Crystal record: Ge9Sn2Si (Cm)

Ge9Sn2Si was derived from Ge3Si (R3m; itself made from Ge by substitution) by replacing 66.7% of the Si by Sn in an ordered pattern.

How was it computed?
We optimised the atoms and lattice with plane-wave LDA, keeping the symmetry.

Computing times, on virtual CPUs of a shared Intel Xeon (Granite Rapids) server
Method | k-points | One run
LDA | 5×5×5 | 4.9 min on 1 CPU
One run is the wall time to compute the 12-atom cell from scratch, at fixed geometry with those k-points, plus any analysis of its bands, orbitals and charges, which differs between methods.

The density of states is a broadened average over interpolated bands, and can be 20% or more from the value at the Fermi level itself.

Where are the atoms?
{"space_group": "Cm (No. 8)", "abc_angstrom": [7.039, 12.197, 7.034], "angles": [90, 109.47, 90], "sites": [["Sn", "4b", 0.0421, 0.1682, 0.625], ["Si", "2a", 0.5416, 0, 0.6239], ["Ge", "4b", 0.1709, 0.168, 0.0163], ["Ge", "2a", 0.6648, 0, 0.9912], ["Ge", "4b", 0.041, 0.3367, 0.1249], ["Ge", "2a", 0.0424, 0, 0.1259], ["Ge", "4b", 0.1548, 0.3452, 0.4911], ["Ge", "2a", 0.1838, 0, 0.4943]]}

What does the calculation predict?
Method | Formation energy (eV/atom) | Volume per atom (Å³) | Density of states within 0.4 eV of E_F (states/eV per atom)
LDA | 0.034 | 23.72 | 0.06

It has no band gap in LDA, and the states at the Fermi level are mainly Ge p and Ge s.

What is known of its stability?
In LDA it is unstable against its elements.